Relaxed structures: Y3Cu4Ge4

A uniaxial stress strained Y3Cu4Ge4 along [001]. Positive strain is tensile. The atoms and the rest of the lattice relaxed, so that the only stress is the imposed one.

Y3Cu4Ge4 (Immm), relaxed in r2SCAN:
{"group": "Immm", "cell": {"a": 4.187, "b": 6.624, "c": 13.875}, "sites": [["Cu", "8l", 0, 0.3117, 0.3314], ["Ge", "4h", 0, 0.1907, 0.5], ["Ge", "4i", 0, 0, 0.2167], ["Y", "2a", 0, 0, 0], ["Y", "4j", 0, 0.5, 0.1309]]}

Y3Cu4Ge4 (Immm), relaxed in PBEsol:
{"group": "Immm", "cell": {"a": 4.153, "b": 6.567, "c": 13.742}, "sites": [["Cu", "8l", 0, 0.3108, 0.3309], ["Ge", "4h", 0, 0.192, 0.5], ["Ge", "4i", 0, 0, 0.2169], ["Y", "2a", 0, 0, 0], ["Y", "4j", 0, 0.5, 0.1301]]}

Y3Cu4Ge4 (Immm), relaxed in HSE06:
{"group": "Immm", "cell": {"a": 4.197, "b": 6.652, "c": 13.935}, "sites": [["Cu", "8l", 0, 0.3107, 0.3312], ["Ge", "4h", 0, 0.1896, 0.5], ["Ge", "4i", 0, 0, 0.2166], ["Y", "2a", 0, 0, 0], ["Y", "4j", 0, 0.5, 0.1309]]}

Y3Cu4Ge4 (Immm), -1.5% uniaxial strain along [001], relaxed in r2SCAN:
{"group": "Immm", "cell": {"a": 4.197, "b": 6.647, "c": 13.668}, "sites": [["Cu", "8l", 0, 0.3118, 0.3308], ["Ge", "4h", 0, 0.1906, 0.5], ["Ge", "4i", 0, 0, 0.2168], ["Y", "2a", 0, 0, 0], ["Y", "4j", 0, 0.5, 0.1304]]}

Y3Cu4Ge4 (Immm), -1.5% uniaxial strain along [001], relaxed in PBEsol:
{"group": "Immm", "cell": {"a": 4.163, "b": 6.59, "c": 13.536}, "sites": [["Cu", "8l", 0, 0.3111, 0.3303], ["Ge", "4h", 0, 0.1919, 0.5], ["Ge", "4i", 0, 0, 0.217], ["Y", "2a", 0, 0, 0], ["Y", "4j", 0, 0.5, 0.1297]]}

Y3Cu4Ge4 (Immm), -1.5% uniaxial strain along [001], relaxed in HSE06:
{"group": "Immm", "cell": {"a": 4.205, "b": 6.675, "c": 13.726}, "sites": [["Cu", "8l", 0, 0.3108, 0.3306], ["Ge", "4h", 0, 0.1894, 0.5], ["Ge", "4i", 0, 0, 0.2167], ["Y", "2a", 0, 0, 0], ["Y", "4j", 0, 0.5, 0.1304]]}

Y3Cu4Ge4 (Immm), +1.5% uniaxial strain along [001], relaxed in r2SCAN:
{"group": "Immm", "cell": {"a": 4.177, "b": 6.602, "c": 14.084}, "sites": [["Cu", "8l", 0, 0.3116, 0.3319], ["Ge", "4h", 0, 0.1907, 0.5], ["Ge", "4i", 0, 0, 0.2167], ["Y", "2a", 0, 0, 0], ["Y", "4j", 0, 0.5, 0.1313]]}

Y3Cu4Ge4 (Immm), +1.5% uniaxial strain along [001], relaxed in PBEsol:
{"group": "Immm", "cell": {"a": 4.143, "b": 6.545, "c": 13.948}, "sites": [["Cu", "8l", 0, 0.3106, 0.3315], ["Ge", "4h", 0, 0.1921, 0.5], ["Ge", "4i", 0, 0, 0.2169], ["Y", "2a", 0, 0, 0], ["Y", "4j", 0, 0.5, 0.1304]]}

Y3Cu4Ge4 (Immm), +1.5% uniaxial strain along [001], relaxed in HSE06:
{"group": "Immm", "cell": {"a": 4.189, "b": 6.63, "c": 14.144}, "sites": [["Cu", "8l", 0, 0.3106, 0.3317], ["Ge", "4h", 0, 0.1897, 0.5], ["Ge", "4i", 0, 0, 0.2166], ["Y", "2a", 0, 0, 0], ["Y", "4j", 0, 0.5, 0.1313]]}

Y3Cu4Ge4 (Immm), +3% uniaxial strain along [001], relaxed in r2SCAN:
{"group": "Immm", "cell": {"a": 4.168, "b": 6.581, "c": 14.292}, "sites": [["Cu", "8l", 0, 0.3116, 0.3324], ["Ge", "4h", 0, 0.1907, 0.5], ["Ge", "4i", 0, 0, 0.2168], ["Y", "2a", 0, 0, 0], ["Y", "4j", 0, 0.5, 0.1316]]}

Y3Cu4Ge4 (Immm), +3% uniaxial strain along [001], relaxed in PBEsol:
{"group": "Immm", "cell": {"a": 4.133, "b": 6.525, "c": 14.154}, "sites": [["Cu", "8l", 0, 0.3105, 0.3319], ["Ge", "4h", 0, 0.1922, 0.5], ["Ge", "4i", 0, 0, 0.217], ["Y", "2a", 0, 0, 0], ["Y", "4j", 0, 0.5, 0.1307]]}

Y3Cu4Ge4 (Immm), +3% uniaxial strain along [001], relaxed in HSE06:
{"group": "Immm", "cell": {"a": 4.181, "b": 6.609, "c": 14.353}, "sites": [["Cu", "8l", 0, 0.3105, 0.332], ["Ge", "4h", 0, 0.1899, 0.5], ["Ge", "4i", 0, 0, 0.2167], ["Y", "2a", 0, 0, 0], ["Y", "4j", 0, 0.5, 0.1315]]}

Y3Cu4Ge4 (Immm), +3% uniaxial strain along [001], other dimensions held, relaxed in r2SCAN:
{"group": "Immm", "cell": {"a": 4.187, "b": 6.624, "c": 14.292}, "sites": [["Cu", "8l", 0, 0.312, 0.3324], ["Ge", "4h", 0, 0.1905, 0.5], ["Ge", "4i", 0, 0, 0.2168], ["Y", "2a", 0, 0, 0], ["Y", "4j", 0, 0.5, 0.1317]]}

Y3Cu4Ge4 (Immm), +3% uniaxial strain along [001], other dimensions held, relaxed in PBEsol:
{"group": "Immm", "cell": {"a": 4.153, "b": 6.567, "c": 14.154}, "sites": [["Cu", "8l", 0, 0.3109, 0.3319], ["Ge", "4h", 0, 0.192, 0.5], ["Ge", "4i", 0, 0, 0.217], ["Y", "2a", 0, 0, 0], ["Y", "4j", 0, 0.5, 0.1308]]}

Y3Cu4Ge4 (Immm), +3% uniaxial strain along [001], other dimensions held, relaxed in HSE06:
{"group": "Immm", "cell": {"a": 4.197, "b": 6.652, "c": 14.353}, "sites": [["Cu", "8l", 0, 0.3108, 0.332], ["Ge", "4h", 0, 0.1895, 0.5], ["Ge", "4i", 0, 0, 0.2168], ["Y", "2a", 0, 0, 0], ["Y", "4j", 0, 0.5, 0.1316]]}
